LaSbRu2O6 (R32)

LaSbRu2O6 was derived from LaBiFe2O6 (R32; itself made from LaAlO3 by substitution) by replacing Bi by Sb, then replacing Fe by Ru.

VASP relaxed the cell in PBEsol, with PBE PAW potentials (O, Ru_pv, Sb, La), a 520 eV cutoff, Gaussian smearing of 0.1 eV. That geometry also served for SCAN (VASP). A copy was also relaxed with the machine-learned potential CHGNet 0.3.0.

Computing times, on virtual CPUs of a shared server
Method | k-points | One run
PBEsol (VASP) | 7×7×7 | 2.9 min on 4 CPUs
SCAN (VASP) | 7×7×7 | 7 min on 2 CPUs
CHGNet 0.3.0 | n/a | under 1 s on 1 CPU
One run is the wall time to compute the 10-atom cell from scratch, at fixed geometry with those k-points, plus any analysis of its bands, orbitals and charges, which differs between methods.

A machine-learned potential finds that this structure, once disturbed, distorts and gains at least 42 meV per atom. PBEsol often misses the gap of magnetic compounds like this one. The density of states is a broadened average over interpolated bands, and can be 20% or more from the value at the Fermi level itself. Bulk LaSbRu2O6 was computed with parallel spins. At its relaxed geometry under PBEsol, one antiparallel start ends about 30 meV per magnetic atom higher, and no other order was tried. A review of the runs doubts the spin moment per atom and density of states from SCAN (VASP), as the run may have ended in a false, metastable or unconverged electronic or spin state.

The crystal is trigonal, R32 (No. 155, hexagonal axes), with a = 5.706 Å, c = 12.579 Å. Its sites are O 9d (0, 0.3962, 0), 9e (0, 0.5927, 1/2); Ru 6c (0, 0, 0.2484); La 3b (0, 0, 1/2); Sb 3a (0, 0, 0).

At 0 K, CHGNet 0.3.0 finds it unstable, with imaginary vibration at the zone centre (down to 111i cm⁻¹).

Property | PBEsol | CHGNet 0.3.0 | SCAN
Formation energy (eV/atom) | −1.580 | n/a | n/a
Spin moment per atom (μB) | 0.19 | n/a | 0.00
Volume per atom (Å³) | 11.82 | 12.37 | n/a
Density of states at E_F (states/eV per atom) | 0.57 | n/a | 0.92

It has no band gap in PBEsol, and the states at the Fermi level are mainly Ru d.